Orthorhombic Pt6ZnGa from first principles

This crystal was modelled from Pd3In (I4/mmm) by replacing In by Zn, then replacing Pd by Pt, then replacing 50% of the Zn by Ga in an ordered pattern.

How was it computed?
Structure relaxed by r2SCAN in our DFT code. Relaxed separately: the hybrid HSE06 (our DFT code) and PBEsol (our DFT code).

Computing times, on virtual CPUs of a shared AMD EPYC server
Method | k-points | One run
r2SCAN (our DFT code) | 8×8×7 | 68 s on 1 CPU
r2SCAN (VASP) | 8×8×7 | not given
PBEsol (our DFT code) | 8×8×7 | 46 s on 1 CPU
SCAN+rVV10 (VASP) | 8×8×7 | not given
r2SCAN+SOC (our DFT code) | 8×8×7 | 1.9 min on 2 CPUs
HSE06 (our DFT code) | 7×7×6 | 83 s on 6 CPUs
One run is the wall time to compute the 8-atom cell from scratch, at fixed geometry with those k-points, plus any analysis of its bands, orbitals and charges, which differs between methods.

A machine-learned potential finds that this structure, once disturbed, distorts and gains at least 11 meV per atom. HSE06 tends to make a metal's bands too wide and its moments too large, so a GGA is often nearer to measurement. The density of states is a broadened average over interpolated bands, and can be 20% or more from the value at the Fermi level itself.

Where are the atoms?
data_Pt6ZnGa
_symmetry_space_group_name_H-M 'Cmmm'
_symmetry_Int_Tables_number 65
_cell_length_a 5.612
_cell_length_b 7.6
_cell_length_c 5.617
_cell_angle_alpha 90
_cell_angle_beta 90
_cell_angle_gamma 90
loop_
_atom_site_label
_atom_site_fract_x
_atom_site_fract_y
_atom_site_fract_z
Pt1 0 0 0
Pt2 0 0.5 0.5
Pt3 0.25 0.25 0.2494
Ga1 0 0.5 0
Zn1 0 0 0.5

What does the calculation predict?
Property | Method and value
Formation energy (eV/atom) | r2SCAN gives −0.322, HSE06 gives −0.412, PBEsol gives −0.297
Volume per atom (Å³) | r2SCAN gives 14.98, HSE06 gives 14.95, PBEsol gives 14.75
Bulk modulus (GPa) | PBEsol gives 241
Density of states within 0.4 eV of E_F (states/eV per atom) | r2SCAN gives 0.89, HSE06 gives 0.70, PBEsol gives 0.92
Shear modulus (GPa) | PBEsol gives 36
Debye temperature from elasticity (K) | PBEsol gives 192

It has no band gap in r2SCAN, and the states at the Fermi level are mainly Pt d. It has none in HSE06 either.

What is known of its stability?
At 0 K, r2SCAN finds it unstable, with imaginary vibration at the zone centre (down to 37i cm⁻¹).